Rb2Sc2As2S (I4/mmm)

Rb2Sc2As2S was derived from Rb2Sc2Bi2Se (I4/mmm) by replacing Se by S, then replacing Bi by As.

We optimised the atoms and lattice with plane-wave r2SCAN in VASP, keeping the symmetry. We then ran the hybrid HSE06 (VASP) on the result. For comparison we relaxed it with PBEsol (GPAW) and the machine-learned potential PET-MAD-S 1.6.

Computing times, on virtual CPUs of a shared Intel Xeon server
Method | k-points | One run
r2SCAN (VASP) | 7×7×7 | not given
r2SCAN (GPAW) | 7×7×7 | 26 min on 4 CPUs
PBEsol (GPAW) | 7×7×7 | 5.9 min on 6 CPUs
LAK (VASP) | 7×7×7 | not given
OFR2 (VASP) | 7×7×7 | not given
HSE06 (VASP) | 6×6×6 | not given
PET-MAD-S 1.6 | n/a | under 1 s on 1 CPU
One run is the wall time to compute the 7-atom cell from scratch, at fixed geometry with those k-points, plus any analysis of its bands, orbitals and charges, which differs between methods. HSE06 (VASP) takes its exact exchange from every second k-point along each axis.

A machine-learned potential finds that this structure, once disturbed, distorts and gains at least 56 meV per atom. The formation energy's elemental references include the S8 molecule. HSE06 tends to make a metal's bands too wide and its moments too large, so a GGA is often nearer to measurement. The density of states is a broadened average over interpolated bands, and can be 20% or more from the value at the Fermi level itself.

Property | r2SCAN | HSE06 | PBEsol | PET-MAD-S 1.6
Formation energy (eV/atom) | −1.252 | n/a | −1.075 | −1.233
Volume per atom (Å³) | 29.18 | n/a | 28.24 | 29.29
Bulk modulus (GPa) | n/a | n/a | n/a | 29
Density of states at E_F (states/eV per atom) | 0.25 | 0.15 | 0.32 | n/a

It has no band gap in r2SCAN, and the states at the Fermi level are mainly As p and Sc d. It has none in HSE06 either.

At 0 K, PET-MAD-S 1.6 finds it unstable, with imaginary vibration at the zone centre (down to 41i cm⁻¹).

data_Rb2Sc2As2S
_symmetry_space_group_name_H-M 'I4/mmm'
_symmetry_Int_Tables_number 139
_cell_length_a 4.828
_cell_length_b 4.828
_cell_length_c 17.527
_cell_angle_alpha 90
_cell_angle_beta 90
_cell_angle_gamma 90
loop_
_atom_site_label
_atom_site_fract_x
_atom_site_fract_y
_atom_site_fract_z
Sc1 0 0.5 0
S1 0 0 0
Rb1 0 0 0.1845
As1 0 0 0.4006